Relaxed structures: Ga6Al2NP7

One point defect at a time was put into Ga6Al2NP7: Al vacancy (site 2 of 2); Al interstitial. The perfect cell has 48 atoms. Its lattice was held, and the atoms relaxed.

Ga6Al2NP7 (Cm), relaxed in r2SCAN:
{"group": "Cm", "cell": {"a": 6.566, "b": 3.79, "c": 24.804, "beta": 95.08}, "sites": [["Al", "2a", 0.1231, 0.5, 0.8693], ["Al", "2a", 0.3757, 0, 0.1271], ["Ga", "2a", 0.0043, 0.5, 0.513], ["Ga", "2a", 0.1281, 0, 0.3843], ["Ga", "2a", 0.2469, 0, 0.7405], ["Ga", "2a", 0.252, 0.5, 0.2561], ["Ga", "2a", 0.371, 0.5, 0.6128], ["Ga", "2a", 0.4995, 0.5, 0.9984], ["N", "2a", 0.0307, 0.5, 0.5922], ["P", "2a", 0.0313, 0, 0.0937], ["P", "2a", 0.155, 0.5, 0.965], ["P", "2a", 0.1598, 0, 0.4794], ["P", "2a", 0.2787, 0, 0.836], ["P", "2a", 0.2838, 0.5, 0.3513], ["P", "2a", 0.4027, 0.5, 0.708], ["P", "2a", 0.4076, 0, 0.2228]]}

Ga6Al2NP7 (Cm), relaxed in PBEsol:
{"group": "Cm", "cell": {"a": 6.55, "b": 3.781, "c": 24.78, "beta": 95.06}, "sites": [["Al", "2a", 0.1243, 0.5, 0.8729], ["Al", "2a", 0.3769, 0, 0.1307], ["Ga", "2a", 0.0006, 0, 0.0017], ["Ga", "2a", 0.1291, 0, 0.3874], ["Ga", "2a", 0.248, 0, 0.7438], ["Ga", "2a", 0.2532, 0.5, 0.2595], ["Ga", "2a", 0.3719, 0.5, 0.6155], ["Ga", "2a", 0.4955, 0, 0.4865], ["N", "2a", 0.4692, 0, 0.4076], ["P", "2a", 0.0924, 0.5, 0.7772], ["P", "2a", 0.0973, 0, 0.2921], ["P", "2a", 0.2163, 0, 0.6488], ["P", "2a", 0.2214, 0.5, 0.1642], ["P", "2a", 0.3402, 0.5, 0.5207], ["P", "2a", 0.345, 0, 0.035], ["P", "2a", 0.4688, 0.5, 0.9064]]}

Ga6Al2NP7 (Cm), relaxed in r2SCAN+D3(BJ):
{"group": "Cm", "cell": {"a": 6.538, "b": 3.773, "c": 24.703, "beta": 95.1}, "sites": [["Al", "2a", 0.1243, 0.5, 0.8729], ["Al", "2a", 0.3769, 0, 0.1307], ["Ga", "2a", 0.0005, 0, 0.0016], ["Ga", "2a", 0.1289, 0, 0.3872], ["Ga", "2a", 0.248, 0, 0.7438], ["Ga", "2a", 0.2531, 0.5, 0.2595], ["Ga", "2a", 0.3719, 0.5, 0.6157], ["Ga", "2a", 0.4957, 0, 0.487], ["N", "2a", 0.4692, 0, 0.4077], ["P", "2a", 0.0925, 0.5, 0.7772], ["P", "2a", 0.0973, 0, 0.292], ["P", "2a", 0.2163, 0, 0.6487], ["P", "2a", 0.2213, 0.5, 0.1641], ["P", "2a", 0.3402, 0.5, 0.5206], ["P", "2a", 0.345, 0, 0.035], ["P", "2a", 0.4688, 0.5, 0.9063]]}

A neutral Al vacancy (site 2 of 2) in Ga6Al2NP7 (Cm), 48-atom cell, spin-polarized, relaxed in r2SCAN:
47
Lattice="-5.6855 3.2816 -0.0006 -0.0008 -6.5646 -0.0006 1.8993 1.0966 24.7067" pbc="T T T"
P -1.896 -3.283 2.281
P -3.791 -0.001 2.279
P 0 -0.001 2.279
Al 0 -4.376 3.1
Al -1.895 -1.094 3.1
Al -3.792 2.187 3.1
P 0.001 -4.377 5.476
P -1.895 -1.092 5.476
P -3.791 2.187 5.477
Ga -3.788 -2.189 6.305
Ga -0.002 -2.189 6.306
Ga -1.895 1.096 6.305
P -3.787 -2.19 8.662
P -0.003 -2.19 8.663
P -1.894 1.098 8.663
Ga -1.895 -3.282 9.508
Ga -3.789 0.001 9.488
Ga 0.001 0.001 9.488
P -3.789 0.002 11.831
P 0.003 0.001 11.832
P -1.895 -3.282 11.864
Ga 0.01 -4.38 12.703
Ga -1.893 -1.083 12.703
Ga -3.797 2.184 12.709
N 0.04 -4.396 14.643
N -1.893 -1.049 14.643
N -3.827 2.166 14.651
Ga 0.063 -2.151 15.189
Ga -3.853 -2.14 15.189
Ga -1.884 1.015 15.19
P -3.787 -2.179 17.531
P -0.002 -2.189 17.531
P -1.885 1.092 17.532
Ga -1.906 -3.289 18.371
Ga -3.787 0.02 18.383
Ga 0.02 -0.007 18.384
P -2.053 -3.373 20.701
P 0.168 -0.092 20.711
P -3.786 0.191 20.711
Al 0.002 -4.373 21.404
Al -1.891 -1.093 21.404
P 0.002 -4.374 23.784
P -1.892 -1.093 23.784
P -3.788 2.189 23.892
Ga -3.788 -2.161 24.604
Ga -0.019 -2.199 24.607
Ga -1.87 1.083 24.605

A neutral Al vacancy (site 2 of 2) in Ga6Al2NP7 (Cm), 48-atom cell, spin-polarized, relaxed in PBEsol (doubtful):
47
Lattice="-5.6723 3.2747 -0.0002 -0.0002 -6.5497 -0.0002 1.8924 1.0925 24.6832" pbc="T T T"
P -1.887 -3.272 2.245
P -3.791 0.003 2.242
P -0.002 -0.01 2.243
Al -0.002 -4.371 3.076
Al -1.895 -1.091 3.076
Al -3.782 2.183 3.077
P -0.001 -4.37 5.46
P -1.894 -1.091 5.46
P -3.781 2.184 5.461
Ga -3.782 -2.184 6.297
Ga -0.002 -2.184 6.291
Ga -1.891 1.091 6.297
P -3.781 -2.183 8.656
P 0 -2.183 8.651
P -1.89 1.092 8.656
Ga -1.891 -3.275 9.495
Ga -3.782 0.001 9.493
Ga 0.001 -0.001 9.494
P -1.89 -3.274 11.845
P -3.779 0.003 11.842
P 0.004 0 11.842
Ga 0.003 -4.366 12.711
Ga -1.889 -1.09 12.711
Ga -3.78 2.184 12.722
N 0.006 -4.367 14.658
N -1.888 -1.086 14.658
N -3.782 2.183 14.669
Ga -3.786 -2.167 15.189
Ga 0 -2.183 15.189
Ga -1.879 1.08 15.189
P -3.778 -2.172 17.545
P -0.004 -2.185 17.545
P -1.879 1.089 17.545
Ga -1.905 -3.283 18.396
Ga -3.777 0.023 18.398
Ga 0.022 -0.008 18.398
P -2.114 -3.404 20.729
P 0.229 -0.127 20.734
P -3.777 0.261 20.733
Al 0.002 -4.363 21.405
Al -1.887 -1.092 21.405
P -3.785 2.181 23.545
P -0.002 -4.367 23.779
P -1.892 -1.093 23.779
Ga 0.058 -2.15 24.547
Ga -1.953 1.125 24.543
Ga -3.784 4.296 24.543

A neutral Al vacancy (site 2 of 2) in Ga6Al2NP7 (Cm), 48-atom cell, spin-polarized, relaxed in r2SCAN+D3(BJ):
47
Lattice="-5.6606 3.2663 -0.0011 -0.0016 -6.5353 -0.0011 1.8945 1.0938 24.6061" pbc="T T T"
P -1.886 -3.267 2.262
P -3.776 0 2.261
P 0 -0.002 2.262
Al 0 -4.357 3.081
Al -1.887 -1.089 3.081
Al -3.774 2.178 3.081
P 0.001 -4.357 5.449
P -1.887 -1.087 5.449
P -3.773 2.178 5.45
Ga -3.772 -2.179 6.277
Ga -0.001 -2.178 6.276
Ga -1.885 1.091 6.278
P -3.77 -2.179 8.625
P -0.001 -2.179 8.625
P -1.884 1.093 8.626
Ga -1.886 -3.267 9.466
Ga -3.772 0.001 9.45
Ga 0.003 0.001 9.451
P -1.886 -3.267 11.811
P -3.771 0.002 11.787
P 0.005 0.001 11.788
Ga 0.009 -4.358 12.654
Ga -1.883 -1.08 12.654
Ga -3.776 2.176 12.662
N 0.031 -4.37 14.592
N -1.883 -1.055 14.592
N -3.798 2.163 14.6
Ga 0.045 -2.152 15.13
Ga -3.818 -2.14 15.13
Ga -1.875 1.032 15.131
P -3.769 -2.167 17.465
P -0.002 -2.179 17.466
P -1.874 1.087 17.466
Ga -1.899 -3.274 18.308
Ga -3.769 0.022 18.316
Ga 0.023 -0.007 18.317
P -2.059 -3.367 20.631
P 0.186 -0.1 20.638
P -3.768 0.21 20.637
Al 0.005 -4.352 21.317
Al -1.88 -1.087 21.317
P 0.005 -4.353 23.685
P -1.881 -1.086 23.685
P -3.768 2.181 23.751
Ga -3.768 -2.159 24.495
Ga -0.009 -2.183 24.497
Ga -1.866 1.084 24.496

A neutral Al interstitial in Ga6Al2NP7 (Cm), 48-atom cell, spin-polarized, relaxed in r2SCAN:
49
Lattice="-5.6855 3.2816 -0.0006 -0.0008 -6.5646 -0.0006 1.8993 1.0966 24.7067" pbc="T T T"
P -1.903 -3.284 2.217
P -3.796 -0.006 2.217
P -0.002 -0.001 2.204
Al -0.008 -4.314 3.055
Al -1.952 -1.127 3.056
Al -3.74 2.15 3.055
Al 0 0 4.647
P 0.002 -4.347 5.481
P -1.916 -1.106 5.48
P -3.764 2.175 5.481
Ga -3.783 -2.184 6.48
Ga 0.003 -2.193 6.483
Ga -1.898 1.099 6.483
P -3.792 -2.189 8.788
P 0.009 -2.171 8.792
P -1.876 1.093 8.792
Ga -1.887 -3.277 9.598
Ga -3.782 0.004 9.598
Ga 0.009 0.005 9.635
P -1.89 -3.278 11.904
P -3.784 0.003 11.904
P 0.007 0.004 11.942
Ga 0.005 -4.366 12.749
Ga -1.895 -1.094 12.75
Ga -3.778 2.187 12.749
N 0.004 -4.348 14.675
N -1.912 -1.104 14.676
N -3.763 2.178 14.675
Ga -3.757 -2.169 15.143
Ga 0.003 -2.221 15.145
Ga -1.922 1.113 15.145
P -3.788 -2.187 17.488
P 0.002 -2.187 17.492
P -1.892 1.095 17.492
Ga -1.894 -3.28 18.263
Ga -3.788 0 18.263
Ga 0.004 0.002 18.258
P -1.899 -3.281 20.618
P -3.791 -0.004 20.618
P 0.002 0.001 20.615
Al -0.005 -4.376 21.4
Al -1.892 -1.092 21.399
Al -3.792 2.184 21.4
P -0.013 -4.373 23.759
P -1.888 -1.09 23.758
P -3.793 2.175 23.759
Ga -3.793 -2.19 24.487
Ga -0.003 -2.19 24.553
Ga -1.898 1.092 24.553

A neutral Al interstitial in Ga6Al2NP7 (Cm), 48-atom cell, spin-polarized, relaxed in PBEsol:
49
Lattice="-5.6723 3.2747 -0.0002 -0.0002 -6.5497 -0.0002 1.8924 1.0925 24.6832" pbc="T T T"
P -1.897 -3.276 2.204
P -3.786 -0.005 2.204
P -0.002 -0.001 2.196
Al -0.007 -4.3 3.056
Al -1.95 -1.126 3.057
Al -3.728 2.144 3.056
Al 0.001 0 4.643
P 0.002 -4.322 5.482
P -1.926 -1.112 5.481
P -3.742 2.162 5.482
Ga -3.787 -2.186 6.48
Ga 0.002 -2.173 6.482
Ga -1.881 1.089 6.482
P -3.786 -2.186 8.786
P 0.006 -2.168 8.789
P -1.874 1.089 8.789
Ga -1.885 -3.271 9.593
Ga -3.776 0.003 9.593
Ga 0.006 0.003 9.63
P -1.887 -3.272 11.897
P -3.778 0.002 11.897
P 0.004 0.002 11.932
Ga 0.003 -4.358 12.74
Ga -1.892 -1.092 12.741
Ga -3.773 2.182 12.74
N 0.002 -4.348 14.669
N -1.902 -1.098 14.669
N -3.765 2.176 14.669
Ga -3.763 -2.172 15.123
Ga 0.002 -2.202 15.125
Ga -1.906 1.103 15.125
P -3.78 -2.183 17.468
P 0.001 -2.182 17.471
P -1.889 1.092 17.471
Ga -1.891 -3.274 18.242
Ga -3.78 -0.001 18.242
Ga 0.003 0.002 18.24
P -1.895 -3.274 20.59
P -3.783 -0.004 20.59
P 0.001 0.001 20.589
Al -0.005 -4.366 21.379
Al -1.889 -1.091 21.378
Al -3.784 2.179 21.379
P -0.012 -4.363 23.735
P -1.884 -1.088 23.734
P -3.785 2.171 23.735
Ga -3.784 -2.185 24.466
Ga -0.004 -2.185 24.526
Ga -1.894 1.089 24.526

A neutral Al interstitial in Ga6Al2NP7 (Cm), 48-atom cell, spin-polarized, relaxed in r2SCAN+D3(BJ):
49
Lattice="-5.6606 3.2663 -0.0011 -0.0016 -6.5353 -0.0011 1.8945 1.0938 24.6061" pbc="T T T"
P -1.898 -3.271 2.206
P -3.781 -0.008 2.206
P -0.003 -0.002 2.188
Al -0.012 -4.296 3.043
Al -1.943 -1.122 3.045
Al -3.726 2.138 3.043
Al 0 0 4.624
P 0.002 -4.322 5.458
P -1.91 -1.103 5.457
P -3.742 2.163 5.458
Ga -3.769 -2.176 6.451
Ga 0.004 -2.178 6.457
Ga -1.884 1.093 6.457
P -3.771 -2.177 8.749
P 0.014 -2.159 8.756
P -1.863 1.091 8.756
Ga -1.875 -3.26 9.557
Ga -3.76 0.006 9.557
Ga 0.015 0.008 9.593
P -1.878 -3.262 11.855
P -3.764 0.004 11.855
P 0.01 0.006 11.891
Ga 0.008 -4.345 12.697
Ga -1.882 -1.087 12.698
Ga -3.759 2.18 12.697
N 0.007 -4.333 14.62
N -1.895 -1.094 14.621
N -3.749 2.173 14.62
Ga -3.748 -2.164 15.08
Ga 0.005 -2.198 15.083
Ga -1.901 1.104 15.083
P -3.77 -2.177 17.415
P 0.004 -2.175 17.42
P -1.882 1.091 17.42
Ga -1.884 -3.265 18.187
Ga -3.77 0.001 18.187
Ga 0.006 0.003 18.186
P -1.89 -3.266 20.532
P -3.774 -0.004 20.532
P 0.003 0.002 20.531
Al -0.004 -4.355 21.313
Al -1.883 -1.087 21.312
Al -3.774 2.174 21.313
P -0.014 -4.353 23.662
P -1.879 -1.085 23.661
P -3.776 2.164 23.662
Ga -3.776 -2.18 24.384
Ga -0.004 -2.18 24.454
Ga -1.89 1.087 24.454
